Relaxed structures: Ag2InSnSb2

A uniaxial stress strained Ag2InSnSb2 along [0001]. Positive strain is tensile. The atoms and the rest of the lattice relaxed, so that the only stress is the imposed one.

Ag2InSnSb2 (R3m), relaxed in r2SCAN (our DFT code):
{"group": "R3m", "cell": {"a": 4.968, "c": 21.657}, "sites": [["Ag", "3a", 0, 0, 0.5021], ["Ag", "3a", 0, 0, 0.9979], ["In", "3a", 0, 0, 0.1296], ["Sb", "3a", 0, 0, 0.6346], ["Sb", "3a", 0, 0, 0.8649], ["Sn", "3a", 0, 0, 0.371]]}

Ag2InSnSb2 (R3m), relaxed in BEEF-vdW (VASP):
{"group": "R3m", "cell": {"a": 5.053, "c": 22.296}, "sites": [["Ag", "3a", 0, 0, 0.0031], ["Ag", "3a", 0, 0, 0.497], ["In", "3a", 0, 0, 0.871], ["Sb", "3a", 0, 0, 0.1341], ["Sb", "3a", 0, 0, 0.3662], ["Sn", "3a", 0, 0, 0.6287]]}

Ag2InSnSb2 (R3m), relaxed in HSEsol (our DFT code):
{"group": "R3m", "cell": {"a": 4.9, "c": 21.508}, "sites": [["Ag", "3a", 0, 0, 0.502], ["Ag", "3a", 0, 0, 0.9979], ["In", "3a", 0, 0, 0.1293], ["Sb", "3a", 0, 0, 0.6336], ["Sb", "3a", 0, 0, 0.8661], ["Sn", "3a", 0, 0, 0.3709]]}

Ag2InSnSb2 (R3m), -0.75% uniaxial strain along [0001], relaxed in r2SCAN (our DFT code):
{"group": "R3m", "cell": {"a": 4.982, "c": 21.495}, "sites": [["Ag", "3a", 0, 0, 0.0022], ["Ag", "3a", 0, 0, 0.4978], ["In", "3a", 0, 0, 0.8701], ["Sb", "3a", 0, 0, 0.1355], ["Sb", "3a", 0, 0, 0.3649], ["Sn", "3a", 0, 0, 0.6294]]}

Ag2InSnSb2 (R3m), -0.75% uniaxial strain along [0001], relaxed in PBEsol (our DFT code):
{"group": "R3m", "cell": {"a": 4.872, "c": 21.848}, "sites": [["Ag", "3a", 0, 0, 0.5018], ["Ag", "3a", 0, 0, 0.9983], ["In", "3a", 0, 0, 0.1281], ["Sb", "3a", 0, 0, 0.6319], ["Sb", "3a", 0, 0, 0.8673], ["Sn", "3a", 0, 0, 0.3727]]}

Ag2InSnSb2 (R3m), -0.75% uniaxial strain along [0001], relaxed in BEEF-vdW (VASP):
{"group": "R3m", "cell": {"a": 5.068, "c": 22.134}, "sites": [["Ag", "3a", 0, 0, 0.0032], ["Ag", "3a", 0, 0, 0.4969], ["In", "3a", 0, 0, 0.8706], ["Sb", "3a", 0, 0, 0.1347], ["Sb", "3a", 0, 0, 0.3655], ["Sn", "3a", 0, 0, 0.629]]}

Ag2InSnSb2 (R3m), -0.75% uniaxial strain along [0001], relaxed in HSEsol (our DFT code):
{"group": "R3m", "cell": {"a": 4.914, "c": 21.346}, "sites": [["Ag", "3a", 0, 0, 0.5021], ["Ag", "3a", 0, 0, 0.9978], ["In", "3a", 0, 0, 0.1297], ["Sb", "3a", 0, 0, 0.6342], ["Sb", "3a", 0, 0, 0.8656], ["Sn", "3a", 0, 0, 0.3705]]}

Ag2InSnSb2 (R3m), -1.5% uniaxial strain along [0001], relaxed in r2SCAN (our DFT code):
{"group": "R3m", "cell": {"a": 4.996, "c": 21.333}, "sites": [["Ag", "3a", 0, 0, 0.5023], ["Ag", "3a", 0, 0, 0.9976], ["In", "3a", 0, 0, 0.1304], ["Sb", "3a", 0, 0, 0.6356], ["Sb", "3a", 0, 0, 0.8639], ["Sn", "3a", 0, 0, 0.3702]]}

Ag2InSnSb2 (R3m), -1.5% uniaxial strain along [0001], relaxed in PBEsol (our DFT code):
{"group": "R3m", "cell": {"a": 4.888, "c": 21.682}, "sites": [["Ag", "3a", 0, 0, 0.0018], ["Ag", "3a", 0, 0, 0.4981], ["In", "3a", 0, 0, 0.8714], ["Sb", "3a", 0, 0, 0.1332], ["Sb", "3a", 0, 0, 0.3675], ["Sn", "3a", 0, 0, 0.6279]]}

Ag2InSnSb2 (R3m), -1.5% uniaxial strain along [0001], relaxed in BEEF-vdW (VASP):
{"group": "R3m", "cell": {"a": 5.083, "c": 21.967}, "sites": [["Ag", "3a", 0, 0, 0.5032], ["Ag", "3a", 0, 0, 0.9966], ["In", "3a", 0, 0, 0.1298], ["Sb", "3a", 0, 0, 0.6351], ["Sb", "3a", 0, 0, 0.8647], ["Sn", "3a", 0, 0, 0.3706]]}

Ag2InSnSb2 (R3m), -1.5% uniaxial strain along [0001], relaxed in HSEsol (our DFT code):
{"group": "R3m", "cell": {"a": 4.928, "c": 21.185}, "sites": [["Ag", "3a", 0, 0, 0.0023], ["Ag", "3a", 0, 0, 0.4977], ["In", "3a", 0, 0, 0.8698], ["Sb", "3a", 0, 0, 0.135], ["Sb", "3a", 0, 0, 0.3652], ["Sn", "3a", 0, 0, 0.6299]]}

Ag2InSnSb2 (R3m), -2.25% uniaxial strain along [0001], relaxed in r2SCAN (our DFT code):
{"group": "R3m", "cell": {"a": 5.01, "c": 21.17}, "sites": [["Ag", "3a", 0, 0, 0.5024], ["Ag", "3a", 0, 0, 0.9975], ["In", "3a", 0, 0, 0.1308], ["Sb", "3a", 0, 0, 0.6362], ["Sb", "3a", 0, 0, 0.8633], ["Sn", "3a", 0, 0, 0.3697]]}

Ag2InSnSb2 (R3m), -2.25% uniaxial strain along [0001], relaxed in PBEsol (our DFT code):
{"group": "R3m", "cell": {"a": 4.904, "c": 21.517}, "sites": [["Ag", "3a", 0, 0, 0.002], ["Ag", "3a", 0, 0, 0.4981], ["In", "3a", 0, 0, 0.8709], ["Sb", "3a", 0, 0, 0.1338], ["Sb", "3a", 0, 0, 0.3669], ["Sn", "3a", 0, 0, 0.6284]]}

Ag2InSnSb2 (R3m), -2.25% uniaxial strain along [0001], relaxed in BEEF-vdW (VASP):
{"group": "R3m", "cell": {"a": 5.097, "c": 21.799}, "sites": [["Ag", "3a", 0, 0, 0.0035], ["Ag", "3a", 0, 0, 0.4966], ["In", "3a", 0, 0, 0.8697], ["Sb", "3a", 0, 0, 0.1359], ["Sb", "3a", 0, 0, 0.3643], ["Sn", "3a", 0, 0, 0.6299]]}

Ag2InSnSb2 (R3m), -2.25% uniaxial strain along [0001], relaxed in HSE06 (our DFT code):
{"group": "R3m", "cell": {"a": 5.005, "c": 21.296}, "sites": [["Ag", "3a", 0, 0, 0.5029], ["Ag", "3a", 0, 0, 0.997], ["In", "3a", 0, 0, 0.1304], ["Sb", "3a", 0, 0, 0.6358], ["Sb", "3a", 0, 0, 0.8641], ["Sn", "3a", 0, 0, 0.3697]]}

Ag2InSnSb2 (R3m), -2.25% uniaxial strain along [0001], relaxed in HSEsol (our DFT code):
{"group": "R3m", "cell": {"a": 4.942, "c": 21.023}, "sites": [["Ag", "3a", 0, 0, 0.5024], ["Ag", "3a", 0, 0, 0.9975], ["In", "3a", 0, 0, 0.1306], ["Sb", "3a", 0, 0, 0.6354], ["Sb", "3a", 0, 0, 0.8643], ["Sn", "3a", 0, 0, 0.3697]]}

Ag2InSnSb2 (R3m), -2.25% uniaxial strain along [0001], other dimensions held, relaxed in r2SCAN (our DFT code):
{"group": "R3m", "cell": {"a": 4.968, "c": 21.17}, "sites": [["Ag", "3a", 0, 0, 0.0022], ["Ag", "3a", 0, 0, 0.4978], ["In", "3a", 0, 0, 0.8694], ["Sb", "3a", 0, 0, 0.1362], ["Sb", "3a", 0, 0, 0.3643], ["Sn", "3a", 0, 0, 0.63]]}

Ag2InSnSb2 (R3m), -2.25% uniaxial strain along [0001], other dimensions held, relaxed in PBEsol (our DFT code):
{"group": "R3m", "cell": {"a": 4.856, "c": 21.517}, "sites": [["Ag", "3a", 0, 0, 0.5017], ["Ag", "3a", 0, 0, 0.9983], ["In", "3a", 0, 0, 0.1288], ["Sb", "3a", 0, 0, 0.6326], ["Sb", "3a", 0, 0, 0.8667], ["Sn", "3a", 0, 0, 0.372]]}

Ag2InSnSb2 (R3m), -2.25% uniaxial strain along [0001], other dimensions held, relaxed in BEEF-vdW (VASP):
{"group": "R3m", "cell": {"a": 5.053, "c": 21.799}, "sites": [["Ag", "3a", 0, 0, 0.5031], ["Ag", "3a", 0, 0, 0.9968], ["In", "3a", 0, 0, 0.13], ["Sb", "3a", 0, 0, 0.6351], ["Sb", "3a", 0, 0, 0.8646], ["Sn", "3a", 0, 0, 0.3705]]}

Ag2InSnSb2 (R3m), -2.25% uniaxial strain along [0001], other dimensions held, relaxed in HSEsol (our DFT code):
{"group": "R3m", "cell": {"a": 4.9, "c": 21.023}, "sites": [["Ag", "3a", 0, 0, 0.5021], ["Ag", "3a", 0, 0, 0.9979], ["In", "3a", 0, 0, 0.1304], ["Sb", "3a", 0, 0, 0.6348], ["Sb", "3a", 0, 0, 0.8649], ["Sn", "3a", 0, 0, 0.3699]]}
